Relaxed structures: Ga2AlAs3

One point defect at a time was put into Ga2AlAs3: Ga-on-Al antisite; Ga vacancy; As-on-Ga antisite. The perfect cell has 30 atoms. Its lattice was held, and the atoms relaxed.

A neutral Ga-on-Al antisite in Ga2AlAs3 (I-4m2), 30-atom cell, relaxed in r2SCAN (VASP):
{"group": "I-4", "cell": {"a": 8.972, "c": 16.991}, "sites": [["Al", "8g", 0.1001, 0.3, 0.4998], ["As", "2d", 0, 0.5, 0.75], ["As", "4f", 0, 0.5, 0.0832], ["As", "8g", 0.0998, 0.7999, 0.5832], ["As", "8g", 0.1001, 0.7999, 0.9168], ["As", "8g", 0.1001, 0.8, 0.25], ["Ga", "2a", 0, 0, 0], ["Ga", "4e", 0, 0, 0.3332], ["Ga", "8g", 0.0998, 0.2999, 0.1667], ["Ga", "8g", 0.1, 0.2999, 0.8333]]}

A neutral Ga-on-Al antisite in Ga2AlAs3 (I-4m2), 30-atom cell, relaxed in PBEsol (GPAW):
{"group": "I-4", "cell": {"a": 9.002, "c": 17.037}, "sites": [["Al", "8g", 0.0999, 0.2999, 0.4998], ["As", "2d", 0, 0.5, 0.75], ["As", "4f", 0, 0.5, 0.083], ["As", "8g", 0.0999, 0.7999, 0.583], ["As", "8g", 0.1001, 0.8, 0.25], ["As", "8g", 0.1002, 0.7996, 0.917], ["Ga", "2a", 0, 0, 0], ["Ga", "4e", 0, 0, 0.3333], ["Ga", "8g", 0.0999, 0.2999, 0.1666], ["Ga", "8g", 0.1, 0.2999, 0.8334]]}

A neutral Ga vacancy in Ga2AlAs3 (I-4m2), 30-atom cell, spin-polarized, relaxed in r2SCAN (VASP):
29
Lattice="-4.0124 -8.0248 0 8.0248 -4.0124 0 -2.0062 6.0186 8.4953" pbc="T T T"
Al 0.017 -8.045 0.025
Al 3.983 -8.033 0.025
Al 4.042 -4.004 0.025
Al 8.008 -3.992 0.025
As -2.006 -8.025 1.414
As -2.008 -4 1.409
As 2.008 -4.025 1.409
As 2.001 -8.11 1.466
As 6.024 -3.927 1.466
Ga 2 -6.062 2.819
Ga -2.048 -6.013 2.844
Ga -2 -1.963 2.819
Ga 2.048 -2.012 2.844
As 4.012 -6.019 4.246
As 4.101 -2.01 4.195
As -0.089 2.01 4.195
As -0.013 -6.021 4.252
As 0.013 -2.004 4.252
Ga -4.031 -4.027 5.639
Ga 4.031 -3.998 5.639
Ga -0.007 0.027 5.641
Ga 4.019 -0.027 5.641
Ga 0 -4.012 5.664
As -2.016 -4.022 7.075
As 2.016 -4.003 7.075
As -1.998 -0.013 7.09
As 2.006 0 7.084
As -2.014 4.025 7.09
Al -2.006 2.006 8.492

A neutral Ga vacancy in Ga2AlAs3 (I-4m2), 30-atom cell, spin-polarized, relaxed in PBEsol (GPAW) (doubtful):
29
Lattice="-4.0257 -8.0515 0 8.0515 -4.0257 0 -2.0129 6.0386 8.5187" pbc="T T T"
Al 0.056 -8.072 0.051
Al 3.944 -8.054 0.05
Al 4.108 -4.023 0.05
Al 7.996 -4.005 0.051
As -2.013 -8.051 1.419
As -2.029 -4.006 1.411
As 2.029 -4.046 1.411
As 2.001 -8.285 1.581
As 6.05 -3.792 1.581
Ga 2.001 -6.119 2.797
Ga -2.001 -1.933 2.797
Ga -2.103 -6.028 2.872
Ga 2.103 -2.024 2.872
As 4.275 -2.021 4.101
As -0.249 2.021 4.101
As -0.028 -6.051 4.259
As 4.026 -6.039 4.253
As 0.028 -2 4.259
Ga -4.047 -4.079 5.633
Ga 4.047 -3.973 5.633
Ga 4.03 -0.076 5.63
Ga -0.004 0.076 5.63
Ga 0 -4.026 5.684
As -2.028 -4.041 7.102
As 2.028 -4.01 7.102
As -1.997 -0.02 7.108
As 2.013 0 7.102
As -2.029 4.046 7.108
Al -2.013 2.013 8.514

A neutral As-on-Ga antisite in Ga2AlAs3 (I-4m2), 30-atom cell, relaxed in r2SCAN (VASP):
30
Lattice="-4.0124 -8.0248 0 8.0248 -4.0124 0 -2.0062 6.0186 8.4953" pbc="T T T"
Al 0 -4.012 0.004
As 2.011 -7.884 1.332
As 6.014 -4.153 1.332
As -2.006 -8.025 1.404
As -2.003 -4.04 1.416
As 2.003 -3.985 1.416
Ga -1.973 -6.035 2.825
Ga 2.018 -5.974 2.844
Ga -2.018 -2.051 2.844
Ga 1.973 -1.99 2.825
As 6.019 -2.006 2.819
As 0.019 -6.014 4.247
As -0.019 -2.011 4.247
As 4.012 -6.019 4.256
As 3.905 -1.998 4.314
As 0.107 1.998 4.314
Ga -3.993 -4.005 5.678
Ga 0 -4.012 5.663
Ga 3.993 -4.02 5.678
Ga 0.002 -0.027 5.678
Ga 4.01 0.027 5.678
As -1.991 -4.002 7.098
As 1.991 -4.023 7.098
As -2.019 0.014 7.072
As 2.006 0 7.085
As -1.994 3.999 7.072
Al -2.014 -1.984 8.481
Al 2.028 -2.001 8.485
Al 1.984 2.001 8.485
Al -1.998 5.997 8.481

A neutral As-on-Ga antisite in Ga2AlAs3 (I-4m2), 30-atom cell, relaxed in PBEsol (GPAW):
30
Lattice="-4.0257 -8.0515 0 8.0515 -4.0257 0 -2.0129 6.0386 8.5187" pbc="T T T"
Al 0 -4.026 0.005
As 2.018 -7.931 1.341
As 6.034 -4.146 1.341
As -2.013 -8.051 1.403
As -2.009 -4.048 1.416
As 2.009 -4.003 1.416
Ga -1.982 -6.054 2.83
Ga 1.982 -1.998 2.83
As 6.039 -2.013 2.825
Ga 2.024 -5.999 2.851
Ga -2.024 -2.052 2.851
As 0.016 -6.034 4.258
As 4.026 -6.039 4.268
As -0.016 -2.017 4.258
As 3.932 -2.004 4.317
As 0.094 2.004 4.317
Ga -4.009 -4.018 5.695
Ga 0 -4.026 5.679
Ga 4.009 -4.033 5.695
Ga 0.002 -0.027 5.696
Ga 4.024 0.027 5.696
As -1.999 -4.017 7.118
As 1.999 -4.034 7.118
As -2.024 0.012 7.099
As 2.013 0 7.111
As -2.002 4.014 7.099
Al -2.022 -1.996 8.504
Al 2.036 -2.01 8.509
Al 1.99 2.01 8.509
Al -2.004 6.021 8.504
